Relaxed structures: MgSc6Ir5

In MgSc6Ir5, one Ir atom in 10 (site 1 of 3) was replaced by Mn, Rh or Pt. All runs used one cell of 24 atoms, in which the atoms and the lattice relaxed.

MgSc6Ir5 (C2/m), relaxed in r2SCAN:
{"group": "C2/m", "cell": {"a": 7.924, "b": 13.852, "c": 4.597, "beta": 125.42}, "sites": [["Ir", "2b", 0, 0.5, 0], ["Ir", "4g", 0, 0.1624, 0], ["Ir", "4h", 0, 0.333, 0.5], ["Mg", "2c", 0, 0, 0.5], ["Sc", "4i", 0.2389, 0.5, 0.7391], ["Sc", "8j", 0.2446, 0.3288, 0.2447]]}

MgSc6Ir5 (C2/m), relaxed in PBEsol:
{"group": "C2/m", "cell": {"a": 7.868, "b": 13.745, "c": 4.565, "beta": 125.45}, "sites": [["Ir", "2b", 0, 0.5, 0], ["Ir", "4g", 0, 0.1628, 0], ["Ir", "4h", 0, 0.3331, 0.5], ["Mg", "2c", 0, 0, 0.5], ["Sc", "4i", 0.2391, 0.5, 0.7393], ["Sc", "8j", 0.2447, 0.3289, 0.2448]]}

MgSc6Ir5 (C2/m), relaxed in r2SCAN+rVV10:
{"group": "C2/m", "cell": {"a": 7.899, "b": 13.807, "c": 4.582, "beta": 125.43}, "sites": [["Ir", "2b", 0, 0.5, 0], ["Ir", "4g", 0, 0.1626, 0], ["Ir", "4h", 0, 0.333, 0.5], ["Mg", "2c", 0, 0, 0.5], ["Sc", "4i", 0.2393, 0.5, 0.7394], ["Sc", "8j", 0.2448, 0.3289, 0.2449]]}

MgSc6Ir5 (C2/m), relaxed in HSE06:
{"group": "C2/m", "cell": {"a": 7.902, "b": 13.83, "c": 4.59, "beta": 125.47}, "sites": [["Ir", "2b", 0, 0.5, 0], ["Ir", "4g", 0, 0.1637, 0], ["Ir", "4h", 0, 0.3335, 0.5], ["Mg", "2c", 0, 0, 0.5], ["Sc", "4i", 0.2402, 0.5, 0.7405], ["Sc", "8j", 0.2455, 0.3292, 0.2456]]}

MgSc6Ir5 (C2/m), relaxed in HSE03:
{"group": "C2/m", "cell": {"a": 7.908, "b": 13.84, "c": 4.594, "beta": 125.47}, "sites": [["Ir", "2b", 0, 0.5, 0], ["Ir", "4g", 0, 0.1635, 0], ["Ir", "4h", 0, 0.3335, 0.5], ["Mg", "2c", 0, 0, 0.5], ["Sc", "4i", 0.2399, 0.5, 0.7402], ["Sc", "8j", 0.2454, 0.3291, 0.2454]]}

Mn substituting for Ir (site 1 of 3) in MgSc6Ir5 (C2/m), 1 in 10, relaxed in r2SCAN:
{"group": "C2/m", "cell": {"a": 7.906, "b": 13.867, "c": 7.901, "beta": 109.17}, "sites": [["Ir", "2b", 0, 0.5, 0], ["Ir", "4g", 0, 0.1628, 0], ["Ir", "4h", 0, 0.3376, 0.5], ["Ir", "8j", 0.2495, 0.167, 0.7496], ["Mg", "4i", 0.2487, 0.5, 0.7525], ["Mn", "2c", 0, 0, 0.5], ["Sc", "4i", 0.128, 0, 0.8634], ["Sc", "4i", 0.1363, 0.5, 0.3718], ["Sc", "8j", 0.1217, 0.1694, 0.379], ["Sc", "8j", 0.1219, 0.3281, 0.8775]]}

Mn substituting for Ir (site 1 of 3) in MgSc6Ir5 (C2/m), 1 in 10, relaxed in PBEsol:
{"group": "C2/m", "cell": {"a": 7.843, "b": 13.763, "c": 7.837, "beta": 109.16}, "sites": [["Ir", "2b", 0, 0.5, 0], ["Ir", "4g", 0, 0.1632, 0], ["Ir", "4h", 0, 0.3371, 0.5], ["Ir", "8j", 0.2495, 0.1672, 0.7497], ["Mg", "4i", 0.248, 0.5, 0.7531], ["Mn", "2c", 0, 0, 0.5], ["Sc", "4i", 0.1277, 0, 0.863], ["Sc", "4i", 0.1367, 0.5, 0.3721], ["Sc", "8j", 0.1219, 0.1693, 0.3789], ["Sc", "8j", 0.122, 0.3283, 0.8774]]}

Mn substituting for Ir (site 1 of 3) in MgSc6Ir5 (C2/m), 1 in 10, relaxed in r2SCAN+rVV10:
{"group": "C2/m", "cell": {"a": 7.88, "b": 13.823, "c": 7.876, "beta": 109.17}, "sites": [["Ir", "2b", 0, 0.5, 0], ["Ir", "4g", 0, 0.163, 0], ["Ir", "4h", 0, 0.3374, 0.5], ["Ir", "8j", 0.2496, 0.1671, 0.7496], ["Mg", "4i", 0.2486, 0.5, 0.7527], ["Mn", "2c", 0, 0, 0.5], ["Sc", "4i", 0.1278, 0, 0.8635], ["Sc", "4i", 0.1362, 0.5, 0.372], ["Sc", "8j", 0.1218, 0.1692, 0.379], ["Sc", "8j", 0.122, 0.3283, 0.8774]]}

Mn substituting for Ir (site 1 of 3) in MgSc6Ir5 (C2/m), 1 in 10, relaxed in HSE06:
{"group": "C2/m", "cell": {"a": 7.884, "b": 13.862, "c": 7.883, "beta": 108.93}, "sites": [["Ir", "2b", 0, 0.5, 0], ["Ir", "4g", 0, 0.1638, 0], ["Ir", "4h", 0, 0.3363, 0.5], ["Ir", "8j", 0.2495, 0.3333, 0.2499], ["Mg", "4i", 0.2485, 0.5, 0.7531], ["Mn", "2c", 0, 0, 0.5], ["Sc", "4i", 0.1274, 0, 0.864], ["Sc", "4i", 0.1357, 0.5, 0.3725], ["Sc", "8j", 0.1218, 0.1689, 0.3789], ["Sc", "8j", 0.1225, 0.3282, 0.8769]]}

Mn substituting for Ir (site 1 of 3) in MgSc6Ir5 (C2/m), 1 in 10, relaxed in HSE03:
{"group": "C2/m", "cell": {"a": 7.892, "b": 13.864, "c": 7.89, "beta": 108.94}, "sites": [["Ir", "2b", 0, 0.5, 0], ["Ir", "4g", 0, 0.1637, 0], ["Ir", "4h", 0, 0.3365, 0.5], ["Ir", "8j", 0.2497, 0.3333, 0.25], ["Mg", "4i", 0.2485, 0.5, 0.7531], ["Mn", "2c", 0, 0, 0.5], ["Sc", "4i", 0.1276, 0, 0.8641], ["Sc", "4i", 0.1356, 0.5, 0.3724], ["Sc", "8j", 0.1218, 0.169, 0.3789], ["Sc", "8j", 0.1223, 0.3282, 0.8771]]}

Rh substituting for Ir (site 1 of 3) in MgSc6Ir5 (C2/m), 1 in 10, relaxed in r2SCAN:
{"group": "C2/m", "cell": {"a": 7.926, "b": 13.863, "c": 7.929, "beta": 109.09}, "sites": [["Ir", "2b", 0, 0.5, 0], ["Ir", "4g", 0, 0.162, 0], ["Ir", "4h", 0, 0.3378, 0.5], ["Ir", "8j", 0.2496, 0.1668, 0.7497], ["Mg", "4i", 0.2489, 0.5, 0.7507], ["Rh", "2c", 0, 0, 0.5], ["Sc", "4i", 0.1306, 0.5, 0.3695], ["Sc", "4i", 0.1308, 0, 0.8694], ["Sc", "8j", 0.1222, 0.3287, 0.8779], ["Sc", "8j", 0.1225, 0.1718, 0.3773]]}

Rh substituting for Ir (site 1 of 3) in MgSc6Ir5 (C2/m), 1 in 10, relaxed in PBEsol:
{"group": "C2/m", "cell": {"a": 7.868, "b": 13.757, "c": 7.869, "beta": 109.04}, "sites": [["Ir", "2b", 0, 0.5, 0], ["Ir", "4g", 0, 0.1624, 0], ["Ir", "4h", 0, 0.3374, 0.5], ["Ir", "8j", 0.2497, 0.1668, 0.7497], ["Mg", "4i", 0.249, 0.5, 0.7508], ["Rh", "2c", 0, 0, 0.5], ["Sc", "4i", 0.1306, 0.5, 0.3696], ["Sc", "4i", 0.1306, 0, 0.8694], ["Sc", "8j", 0.1223, 0.3288, 0.8778], ["Sc", "8j", 0.1225, 0.1716, 0.3774]]}

Rh substituting for Ir (site 1 of 3) in MgSc6Ir5 (C2/m), 1 in 10, relaxed in r2SCAN+rVV10:
{"group": "C2/m", "cell": {"a": 7.9, "b": 13.817, "c": 7.903, "beta": 109.08}, "sites": [["Ir", "2b", 0, 0.5, 0], ["Ir", "4g", 0, 0.1622, 0], ["Ir", "4h", 0, 0.3376, 0.5], ["Ir", "8j", 0.2497, 0.1669, 0.7497], ["Mg", "4i", 0.2489, 0.5, 0.7508], ["Rh", "2c", 0, 0, 0.5], ["Sc", "4i", 0.1305, 0.5, 0.3697], ["Sc", "4i", 0.1305, 0, 0.8695], ["Sc", "8j", 0.1223, 0.3288, 0.8778], ["Sc", "8j", 0.1226, 0.1716, 0.3773]]}

Rh substituting for Ir (site 1 of 3) in MgSc6Ir5 (C2/m), 1 in 10, relaxed in HSE06:
{"group": "C2/m", "cell": {"a": 7.904, "b": 13.839, "c": 7.907, "beta": 108.98}, "sites": [["Ir", "2b", 0, 0.5, 0], ["Ir", "4g", 0, 0.1632, 0], ["Ir", "4h", 0, 0.3365, 0.5], ["Ir", "8j", 0.2498, 0.1665, 0.7498], ["Mg", "4i", 0.2484, 0.5, 0.7511], ["Rh", "2c", 0, 0, 0.5], ["Sc", "4i", 0.1299, 0.5, 0.37], ["Sc", "4i", 0.1302, 0, 0.8701], ["Sc", "8j", 0.1227, 0.3291, 0.8775], ["Sc", "8j", 0.1229, 0.1715, 0.3769]]}

Rh substituting for Ir (site 1 of 3) in MgSc6Ir5 (C2/m), 1 in 10, relaxed in HSE03:
{"group": "C2/m", "cell": {"a": 7.91, "b": 13.85, "c": 7.913, "beta": 108.97}, "sites": [["Ir", "2b", 0, 0.5, 0], ["Ir", "4g", 0, 0.163, 0], ["Ir", "4h", 0, 0.3367, 0.5], ["Ir", "8j", 0.2498, 0.1665, 0.7498], ["Mg", "4i", 0.2485, 0.5, 0.7511], ["Rh", "2c", 0, 0, 0.5], ["Sc", "4i", 0.13, 0.5, 0.3699], ["Sc", "4i", 0.1303, 0, 0.87], ["Sc", "8j", 0.1226, 0.329, 0.8776], ["Sc", "8j", 0.1228, 0.1716, 0.377]]}

Pt substituting for Ir (site 1 of 3) in MgSc6Ir5 (C2/m), 1 in 10, relaxed in r2SCAN:
{"group": "C2/m", "cell": {"a": 7.934, "b": 13.877, "c": 7.934, "beta": 108.84}, "sites": [["Ir", "2b", 0, 0.5, 0], ["Ir", "4g", 0, 0.1618, 0], ["Ir", "4h", 0, 0.3378, 0.5], ["Ir", "8j", 0.2496, 0.333, 0.2497], ["Mg", "4i", 0.2495, 0, 0.2515], ["Pt", "2c", 0, 0, 0.5], ["Sc", "4i", 0.127, 0.5, 0.3675], ["Sc", "4i", 0.1326, 0, 0.8728], ["Sc", "8j", 0.1225, 0.3289, 0.8779], ["Sc", "8j", 0.1228, 0.1727, 0.3769]]}

Pt substituting for Ir (site 1 of 3) in MgSc6Ir5 (C2/m), 1 in 10, relaxed in PBEsol:
{"group": "C2/m", "cell": {"a": 7.877, "b": 13.773, "c": 7.876, "beta": 108.81}, "sites": [["Ir", "2b", 0, 0.5, 0], ["Ir", "4g", 0, 0.1622, 0], ["Ir", "4h", 0, 0.3375, 0.5], ["Ir", "8j", 0.2497, 0.3331, 0.2497], ["Mg", "4i", 0.2493, 0, 0.2515], ["Pt", "2c", 0, 0, 0.5], ["Sc", "4i", 0.127, 0.5, 0.3675], ["Sc", "4i", 0.1325, 0, 0.8728], ["Sc", "8j", 0.1225, 0.3289, 0.8779], ["Sc", "8j", 0.1228, 0.1727, 0.3769]]}

Pt substituting for Ir (site 1 of 3) in MgSc6Ir5 (C2/m), 1 in 10, relaxed in r2SCAN+rVV10:
{"group": "C2/m", "cell": {"a": 7.91, "b": 13.829, "c": 7.91, "beta": 108.87}, "sites": [["Ir", "2b", 0, 0.5, 0], ["Ir", "4g", 0, 0.162, 0], ["Ir", "4h", 0, 0.3376, 0.5], ["Ir", "8j", 0.2497, 0.333, 0.2497], ["Mg", "4i", 0.2495, 0, 0.2514], ["Pt", "2c", 0, 0, 0.5], ["Sc", "4i", 0.127, 0.5, 0.3677], ["Sc", "4i", 0.1324, 0, 0.8729], ["Sc", "8j", 0.1225, 0.329, 0.8778], ["Sc", "8j", 0.1228, 0.1725, 0.3768]]}

Pt substituting for Ir (site 1 of 3) in MgSc6Ir5 (C2/m), 1 in 10, relaxed in HSE06:
{"group": "C2/m", "cell": {"a": 7.914, "b": 13.848, "c": 7.918, "beta": 108.83}, "sites": [["Ir", "2b", 0, 0.5, 0], ["Ir", "4g", 0, 0.1633, 0], ["Ir", "4h", 0, 0.3363, 0.5], ["Ir", "8j", 0.2497, 0.3335, 0.2497], ["Mg", "4i", 0.2496, 0, 0.2516], ["Pt", "2c", 0, 0, 0.5], ["Sc", "4i", 0.1261, 0.5, 0.3681], ["Sc", "4i", 0.1321, 0, 0.8738], ["Sc", "8j", 0.1229, 0.3295, 0.8775], ["Sc", "8j", 0.1234, 0.1723, 0.3764]]}

Pt substituting for Ir (site 1 of 3) in MgSc6Ir5 (C2/m), 1 in 10, relaxed in HSE03:
{"group": "C2/m", "cell": {"a": 7.92, "b": 13.861, "c": 7.922, "beta": 108.8}, "sites": [["Ir", "2b", 0, 0.5, 0], ["Ir", "4g", 0, 0.163, 0], ["Ir", "4h", 0, 0.3366, 0.5], ["Ir", "8j", 0.2496, 0.3334, 0.2496], ["Mg", "4i", 0.2495, 0, 0.2516], ["Pt", "2c", 0, 0, 0.5], ["Sc", "4i", 0.1262, 0.5, 0.3679], ["Sc", "4i", 0.1322, 0, 0.8736], ["Sc", "8j", 0.1228, 0.3293, 0.8776], ["Sc", "8j", 0.1232, 0.1725, 0.3765]]}
